Relaxed structures: CaMnNiP2

Films of CaMnNiP2 with (100) faces were cut to different thicknesses. Each has the bulk's composition, and bare surfaces. The in-plane lattice was held at the bulk's, and all atoms relaxed.

CaMnNiP2 (I-4m2), relaxed in LDA (our DFT code):
{"group": "I-4m2", "cell": {"a": 3.737, "c": 9.769}, "sites": [["Ca", "2a", 0, 0, 0], ["Mn", "2c", 0, 0.5, 0.25], ["Ni", "2d", 0, 0.5, 0.75], ["P", "4e", 0, 0, 0.3698]]}

CaMnNiP2 (I-4m2), relaxed in r2SCAN (our DFT code) (doubtful: it relaxed to a cell whose proportions differ from the given one's by over 8%):
{"group": "I-4m2", "cell": {"a": 3.724, "c": 11.086}, "sites": [["Ca", "2a", 0, 0, 0], ["Mn", "2c", 0, 0.5, 0.25], ["Ni", "2d", 0, 0.5, 0.75], ["P", "4e", 0, 0, 0.3575]]}

The (100) surface of CaMnNiP2 (I-4m2), 3.8 Å film, spin-polarized, relaxed in PBEsol (GPAW):
10
Lattice="3.7787 0 0 0 9.9447 0 0 0 14.8853" pbc="T T F"
P 1.889 1.004 6.229
Mn 0 2.233 6.172
Ca 1.889 5.315 6.525
P 1.889 8.634 6.793
Ni 0 7.675 7.211
Ni 1.889 2.703 7.674
P 0 3.662 8.093
Ca 0 0.343 8.36
P 0 5.976 8.656
Mn 1.889 7.206 8.713

The (100) surface of CaMnNiP2 (I-4m2), 3.8 Å film, spin-polarized, relaxed in LDA (our DFT code):
10
Lattice="3.7375 0 0 0 9.7702 0 0 0 14.8853" pbc="T T F"
P 1.869 1.072 6.295
Mn 0 2.249 6.337
Ca 1.869 5.124 6.52
P 1.869 8.468 6.702
Ni 0 7.512 7.04
Ni 1.869 2.627 7.845
P 0 3.583 8.183
Ca 0 0.239 8.365
Mn 1.869 7.134 8.549
P 0 5.957 8.59

The (100) surface of CaMnNiP2 (I-4m2), 5.7 Å film, spin-polarized, relaxed in PBEsol (GPAW):
15
Lattice="3.7787 0 0 0 9.9447 0 0 0 16.7707" pbc="T T F"
P 1.889 1.26 6.428
Ca 1.889 5.009 6.388
P 1.889 8.572 6.46
Mn 0 2.395 6.628
Ni 0 7.598 6.686
Ni 1.889 2.553 8.385
P 0 3.769 8.385
P 0 6.251 8.385
Mn 1.889 7.387 8.385
Ca 0 9.932 8.385
Mn 0 2.395 10.143
Ni 0 7.598 10.084
P 1.889 1.26 10.343
P 1.889 8.572 10.31
Ca 1.889 5.009 10.382

The (100) surface of CaMnNiP2 (I-4m2), 5.7 Å film, spin-polarized, relaxed in LDA (our DFT code):
15
Lattice="3.7375 0 0 0 9.7702 0 0 0 16.7707" pbc="T T F"
P 1.869 1.258 6.443
Ca 1.869 4.899 6.413
P 1.869 8.434 6.496
Mn 0 2.348 6.669
Ni 0 7.463 6.705
Ni 1.869 2.513 8.385
P 0 3.689 8.385
P 0 6.132 8.385
Mn 1.869 7.254 8.385
Ca 0 9.768 8.385
Mn 0 2.348 10.101
Ni 0 7.463 10.066
P 1.869 1.258 10.328
P 1.869 8.434 10.275
Ca 1.869 4.899 10.357

The (100) surface of CaMnNiP2 (I-4m2), 5.7 Å film, spin-polarized, relaxed in r2SCAN (our DFT code) (doubtful):
15
Lattice="3.7244 0 0 0 11.0859 0 0 0 16.7707" pbc="T T F"
Ca 1.862 5.77 6.303
P 1.862 9.047 6.322
Mn 0 2.916 6.617
Ni 0 8.135 6.678
P 1.862 1.629 6.816
Ni 1.862 3.337 8.385
P 0 4.545 8.385
P 0 6.828 8.385
Mn 1.862 8.073 8.385
Ca 0 10.91 8.385
P 1.862 1.629 9.955
Ni 0 8.135 10.093
Mn 0 2.916 10.153
P 1.862 9.047 10.449
Ca 1.862 5.77 10.467

The (100) surface of CaMnNiP2 (I-4m2), 7.5 Å film, spin-polarized, relaxed in PBEsol (GPAW):
20
Lattice="3.7787 0 0 0 9.9447 0 0 0 18.656" pbc="T T F"
P 1.889 1.093 6.393
Ca 1.889 5.07 6.446
P 1.889 8.661 6.445
Mn 0 2.314 6.562
Ni 0 7.677 6.698
Ni 1.889 2.466 8.305
P 0 3.676 8.339
P 0 6.337 8.386
Mn 1.889 7.472 8.417
Ca 0 9.93 8.422
Mn 0 2.499 10.239
Ca 1.889 4.957 10.234
P 1.889 1.365 10.27
P 1.889 8.649 10.317
Ni 0 7.439 10.351
Ni 1.889 2.705 11.958
Mn 1.889 7.286 12.094
Ca 0 0.097 12.21
P 0 3.688 12.211
P 0 6.065 12.263

The (100) surface of CaMnNiP2 (I-4m2), 7.5 Å film, spin-polarized, relaxed in LDA (our DFT code):
20
Lattice="3.7375 0 0 0 9.7702 0 0 0 18.656" pbc="T T F"
P 1.869 1.12 6.425
Ca 1.869 4.945 6.473
P 1.869 8.506 6.475
Mn 0 2.293 6.642
Ni 0 7.526 6.716
Ni 1.869 2.43 8.342
P 0 3.617 8.368
P 0 6.208 8.39
Mn 1.869 7.333 8.417
Ca 0 9.758 8.408
Mn 0 2.448 10.239
Ca 1.869 4.873 10.248
P 1.869 1.323 10.266
Ni 0 7.315 10.314
P 1.869 8.502 10.288
Ni 1.869 2.641 11.94
Mn 1.869 7.178 12.014
Ca 0 0.06 12.183
P 0 3.62 12.181
P 0 6.005 12.231
